Relaxed structures: LiNbO3

The crystal structure of LiNbO3 was changed from R3m to Pm-3m or P4mm. The composition was held, and the atoms and the lattice relaxed within each structure's symmetry.

LiNbO3 (Pm-3m), unstable to distortion according to a learned potential, relaxed in PBE (VASP):
{"group": "Pm-3m", "cell": {"a": 3.953}, "sites": [["Li", "1a", 0, 0, 0], ["Nb", "1b", 0.5, 0.5, 0.5], ["O", "3c", 0, 0.5, 0.5]]}
